Relaxed structures: WSeTe

In WSeTe, one Se atom in 8 was replaced by P, As or Sb. All runs used one cell of 24 atoms, in which the atoms and the lattice relaxed.

P substituting for Se in WSeTe (P-6m2), 1 in 8, relaxed in rev-vdW-DF2 (VASP):
{"group": "P3m1", "cell": {"a": 6.839, "c": 13.394}, "sites": [["P", "1b", "1/3", "2/3", 0.6154], ["Se", "1b", "1/3", "2/3", 0.3786], ["Se", "3d", 0.3316, 0.1658, 0.3824], ["Se", "3d", 0.3345, 0.1672, 0.6261], ["Te", "1a", 0, 0, 0.1357], ["Te", "1a", 0, 0, 0.8581], ["Te", "3d", 0.0017, 0.5009, 0.8568], ["Te", "3d", 0.5002, 0.0003, 0.1367], ["W", "1a", 0, 0, 0.5051], ["W", "1b", "1/3", "2/3", 0.997], ["W", "3d", 0.0057, 0.5028, 0.505], ["W", "3d", 0.335, 0.1675, 0.9964]]}

As substituting for Se in WSeTe (P-6m2), 1 in 8, relaxed in rev-vdW-DF2 (VASP):
{"group": "P3m1", "cell": {"a": 6.853, "c": 13.396}, "sites": [["As", "1b", "1/3", "2/3", 0.6252], ["Se", "1b", "1/3", "2/3", 0.3804], ["Se", "3d", 0.3313, 0.1656, 0.3808], ["Se", "3d", 0.3342, 0.1671, 0.6247], ["Te", "1a", 0, 0, 0.1358], ["Te", "1a", 0, 0, 0.8584], ["Te", "3d", 0.0012, 0.5006, 0.8574], ["Te", "3d", 0.5, 0.0001, 0.1367], ["W", "1a", 0, 0, 0.504], ["W", "1b", "1/3", "2/3", 0.997], ["W", "3d", 0.001, 0.5005, 0.5035], ["W", "3d", 0.3346, 0.1673, 0.9966]]}

Sb substituting for Se in WSeTe (P-6m2), 1 in 8, relaxed in rev-vdW-DF2 (VASP):
{"group": "P3m1", "cell": {"a": 6.879, "c": 13.464}, "sites": [["Sb", "1b", "1/3", "2/3", 0.6379], ["Se", "1b", "1/3", "2/3", 0.3819], ["Se", "3d", 0.33, 0.165, 0.3778], ["Se", "3d", 0.334, 0.167, 0.6211], ["Te", "1a", 0, 0, 0.1369], ["Te", "1a", 0, 0, 0.8602], ["Te", "3d", 0.0002, 0.5001, 0.8606], ["Te", "3d", 0.0003, 0.5001, 0.137], ["W", "1a", 0, 0, 0.5011], ["W", "1b", "1/3", "2/3", 0.9981], ["W", "3d", 0.3332, 0.1666, 0.9984], ["W", "3d", 0.5029, 0.0058, 0.4998]]}
